Monoclinic Mg2Co2Ga3 from first principles

The starting structure is a calculated one from the Alexandria database (agm003310794).

Method
The geometry is from r2SCAN (VASP, 450 eV cutoff) under symmetry constraints. Values from PBEsol (GPAW) and the machine-learned potential PET-OMat-S follow a separate relaxation.

Computing times, on virtual CPUs of a shared AMD EPYC server
Method | k-points | One run
r2SCAN (VASP) | 12×12×7 | not given
r2SCAN (GPAW) | 12×12×7 | 14 min on 8 CPUs
PBEsol (GPAW) | 12×12×7 | 6.4 min on 8 CPUs
MVS (VASP) | 12×12×7 | not given
PET-OMat-S | n/a | under 1 s on 1 CPU
PBEsol+DMFT (w2dynamics) | 10×10×6 | not given
One run is the wall time to compute the 7-atom cell from scratch, at fixed geometry with those k-points, plus any analysis of its bands, orbitals and charges, which differs between methods. DMFT's k-points and times are for primitive cells, which can have fewer atoms, and one run covers its bands and all the iterations of its loop.

The properties listed below are for a state with no moment on Co. The density of states is a broadened average over interpolated bands, and can be 20% or more from the value at the Fermi level itself.

Structure
data_Mg2Co2Ga3
_symmetry_space_group_name_H-M 'C2/m'
_symmetry_Int_Tables_number 12
_cell_length_a 9.36
_cell_length_b 3.726
_cell_length_c 6.635
_cell_angle_alpha 90
_cell_angle_beta 113.7
_cell_angle_gamma 90
loop_
_atom_site_label
_atom_site_fract_x
_atom_site_fract_y
_atom_site_fract_z
Mg1 0.3506 0 0.207
Co1 0.6296 0 0.1993
Ga1 0 0 0
Ga2 0.141 0 0.4523

Properties
Formation energy (eV/atom): r2SCAN gives −0.157, PBEsol gives −0.230, PET-OMat-S gives −0.216
Volume per atom (Å³): r2SCAN gives 15.13, PBEsol gives 15.25, PET-OMat-S gives 15.66
Bulk modulus (GPa): PET-OMat-S gives 81
Density of states at E_F (states/eV per atom): r2SCAN gives 0.55, PBEsol gives 0.58

It has no band gap in r2SCAN, and the states at the Fermi level are mainly Co d. Dynamical mean-field theory (PBEsol+DMFT in w2dynamics; U = 7.3 eV and J = 0.88 eV on Co d) describes the paramagnet at 600 K. Such results depend on U and J. The paramagnet is a Fermi liquid. It has a mass enhancement of 1.4 and no large unscreened d moment.

Stability
At 0 K, PET-OMat-S finds no imaginary vibration in a supercell of 56 atoms.